Relaxed structures: Ti8Si7Ge

One point defect at a time was put into Ti8Si7Ge: Si vacancy (site 1 of 5); Si vacancy (site 2 of 5); Ti vacancy (site 2 of 4). The perfect cell has 32 atoms. Its lattice was held, and the atoms relaxed.

Ti8Si7Ge (P2/m), relaxed in r2SCAN:
{"group": "P2/m", "cell": {"a": 7.628, "b": 3.649, "c": 8.363, "beta": 90.0}, "sites": [["Ge", "1d", 0.5, 0, 0], ["Si", "1a", 0, 0, 0], ["Si", "1c", 0, 0, 0.5], ["Si", "1g", 0.5, 0, 0.5], ["Si", "2n", 0, 0.5, 0.2483], ["Si", "2n", 0.5, 0.5, 0.7377], ["Ti", "2m", 0.2489, 0, 0.7486], ["Ti", "2m", 0.2489, 0, 0.2516], ["Ti", "2n", 0.2463, 0.5, 0.0001], ["Ti", "2n", 0.2467, 0.5, 0.5001]]}

Ti8Si7Ge (P2/m), relaxed in PBEsol:
{"group": "P2/m", "cell": {"a": 7.583, "b": 3.618, "c": 8.333, "beta": 90.03}, "sites": [["Ge", "1a", 0, 0, 0], ["Si", "1c", 0, 0, 0.5], ["Si", "1d", 0.5, 0, 0], ["Si", "1g", 0.5, 0, 0.5], ["Si", "2n", 0.0001, 0.5, 0.7393], ["Si", "2n", 0.5, 0.5, 0.2486], ["Ti", "2m", 0.251, 0, 0.2512], ["Ti", "2m", 0.251, 0, 0.7485], ["Ti", "2n", 0.253, 0.5, 0.4999], ["Ti", "2n", 0.2536, 0.5, 0.9998]]}

A neutral Si vacancy (site 1 of 5) in Ti8Si7Ge (P2/m), 32-atom cell, relaxed in r2SCAN:
{"group": "C2/m", "cell": {"a": 16.726, "b": 7.299, "c": 7.628, "beta": 90.0}, "sites": [["Ge", "2c", 0, 0, 0.5], ["Ge", "2d", 0, 0.5, 0.5], ["Si", "2b", 0, 0.5, 0], ["Si", "4i", 0.2442, 0.5, 0], ["Si", "4i", 0.2447, 0, 0.5], ["Si", "8j", 0.1245, 0.2581, 0.9999], ["Si", "8j", 0.1271, 0.2426, 0.4999], ["Ti", "4i", 0.1252, 0, 0.7646], ["Ti", "4i", 0.1252, 0, 0.2353], ["Ti", "4i", 0.1259, 0.5, 0.2584], ["Ti", "4i", 0.1259, 0.5, 0.7415], ["Ti", "8j", 0, 0.2514, 0.763], ["Ti", "8j", 0.25, 0.25, 0.7492]]}

A neutral Si vacancy (site 1 of 5) in Ti8Si7Ge (P2/m), 32-atom cell, relaxed in PBEsol:
{"group": "C2/m", "cell": {"a": 16.667, "b": 7.237, "c": 7.583, "beta": 90.03}, "sites": [["Ge", "2a", 0, 0, 0], ["Ge", "2b", 0, 0.5, 0], ["Si", "2d", 0, 0.5, 0.5], ["Si", "4i", 0.2461, 0, 0], ["Si", "4i", 0.2464, 0.5, 0.5], ["Si", "8j", 0.1253, 0.2566, 0.5], ["Si", "8j", 0.1267, 0.2439, 0], ["Ti", "4i", 0.1246, 0, 0.7371], ["Ti", "4i", 0.1247, 0, 0.2629], ["Ti", "4i", 0.1255, 0.5, 0.7567], ["Ti", "4i", 0.1256, 0.5, 0.2434], ["Ti", "8j", 0.0001, 0.2498, 0.264], ["Ti", "8j", 0.25, 0.25, 0.7513]]}

A neutral Si vacancy (site 2 of 5) in Ti8Si7Ge (P2/m), 32-atom cell, relaxed in r2SCAN:
31
Lattice="0 -7.2989 0 7.6275 0 0.0048 -0.005 3.6495 8.3631" pbc="T T T"
Si 1.906 -1.825 0.079
Si 5.72 -5.474 0.198
Ti 0.056 -3.62 0.2
Ti 3.756 -3.62 0.202
Si 5.72 -1.825 0.231
Ti 0.056 -0.029 0.2
Ti 3.756 -0.03 0.202
Si 5.719 -3.67 2.232
Si 5.719 0.021 2.232
Ti -0.002 -5.474 2.295
Ti 3.812 -5.474 2.297
Ge 1.905 -3.645 2.287
Ti 3.893 -1.825 2.328
Ti 7.545 -1.825 2.33
Ge 1.905 -0.004 2.287
Si 5.718 1.825 4.293
Ti 3.852 -3.644 4.413
Ti 7.583 -3.643 4.416
Si 1.904 -1.825 4.429
Ti 3.852 -0.006 4.413
Ti 7.583 -0.006 4.416
Si 5.718 -1.825 4.54
Si 1.904 1.825 4.513
Si 1.902 -3.7 6.479
Ti 0.083 -1.825 6.516
Ti 3.722 -1.825 6.518
Si 1.902 0.05 6.479
Ti 3.901 1.825 6.467
Ti 7.532 1.825 6.469
Si 5.716 -3.588 6.574
Si 5.716 -0.062 6.574

A neutral Si vacancy (site 2 of 5) in Ti8Si7Ge (P2/m), 32-atom cell, relaxed in PBEsol:
31
Lattice="0 -7.2368 0 7.5826 0 0.003 -0.007 3.6184 8.3334" pbc="T T T"
Si 1.896 -1.809 0.105
Si 5.687 -5.428 0.195
Ti 0.056 -3.6 0.2
Ti 3.734 -3.6 0.201
Si 5.687 -1.809 0.224
Ti 0.056 -0.019 0.2
Ti 3.734 -0.019 0.201
Si 5.684 -3.626 2.237
Si 5.684 0.007 2.237
Ti 3.806 -5.428 2.285
Ti 7.562 -5.428 2.287
Ge 1.893 -3.628 2.279
Ti 3.853 -1.809 2.311
Ti 7.516 -1.809 2.312
Ge 1.893 0.009 2.279
Si 5.683 1.809 4.314
Ti 3.82 -3.613 4.396
Ti 7.546 -3.613 4.398
Si 1.892 -1.809 4.419
Ti 3.82 -0.006 4.396
Ti 7.546 -0.006 4.398
Si 5.683 -1.809 4.477
Si 1.891 1.809 4.473
Ti 3.859 1.809 6.45
Si 1.89 -3.658 6.456
Si 5.681 -3.57 6.536
Ti 0.068 -1.809 6.495
Ti 3.711 -1.809 6.497
Si 1.89 0.04 6.456
Si 5.681 -0.049 6.536
Ti 7.502 1.809 6.451

A neutral Ti vacancy (site 2 of 4) in Ti8Si7Ge (P2/m), 32-atom cell, relaxed in r2SCAN:
31
Lattice="0 -7.2989 0 7.6275 0 0.0048 -0.005 3.6495 8.3631" pbc="T T T"
Si 1.891 -5.474 0.102
Si 1.924 -1.825 0.142
Ti 7.614 -3.641 0.239
Si 5.698 -1.825 0.195
Ti 7.614 -0.009 0.239
Si 5.725 -5.474 0.289
Ti 3.827 -3.669 0.296
Ti 3.827 0.019 0.296
Ti 0.014 -5.474 2.302
Ge 1.938 -3.658 2.305
Si 5.703 -3.716 2.308
Ti 3.885 -1.825 2.307
Ti 7.564 -1.825 2.307
Ge 1.938 0.008 2.305
Si 5.703 0.067 2.308
Ti 3.823 -3.669 4.317
Ti 3.823 0.019 4.317
Si 5.722 1.825 4.324
Ti 7.611 -3.641 4.375
Si 5.695 -1.825 4.418
Ti 7.611 -0.009 4.375
Si 1.921 -1.825 4.468
Si 1.888 1.825 4.507
Ti 3.832 1.825 6.445
Si 1.901 -3.65 6.486
Si 5.706 -3.649 6.489
Ti 3.832 -1.825 6.531
Ti 7.591 -1.825 6.502
Si 1.901 0 6.486
Si 5.706 0 6.489
Ti 7.591 1.825 6.476

A neutral Ti vacancy (site 2 of 4) in Ti8Si7Ge (P2/m), 32-atom cell, relaxed in PBEsol:
31
Lattice="0 -7.2368 0 7.5826 0 0.003 -0.007 3.6184 8.3334" pbc="T T T"
Si 1.878 -5.428 0.117
Si 1.914 -1.809 0.141
Ti 7.571 -3.61 0.244
Si 5.664 -1.809 0.208
Ti 7.571 -0.009 0.244
Si 5.694 -5.428 0.271
Ti 3.8 -3.644 0.297
Ti 3.8 0.026 0.297
Ti 0.002 -5.428 2.298
Ge 1.933 -3.655 2.296
Si 5.663 -3.677 2.295
Ti 3.841 -1.809 2.294
Ti 7.539 -1.809 2.301
Ge 1.933 0.036 2.296
Si 5.663 0.059 2.295
Ti 3.8 -3.644 4.292
Ti 3.8 0.026 4.292
Si 5.692 1.809 4.321
Ti 7.566 -3.609 4.356
Si 5.661 -1.809 4.389
Ti 7.566 -0.009 4.356
Si 1.911 -1.809 4.451
Si 1.875 1.809 4.476
Ti 3.807 1.809 6.422
Si 1.89 -3.619 6.464
Si 5.671 -3.618 6.465
Ti 3.806 -1.809 6.501
Ti 7.548 -1.809 6.478
Si 1.89 0.001 6.464
Si 5.671 0 6.465
Ti 7.546 1.809 6.455
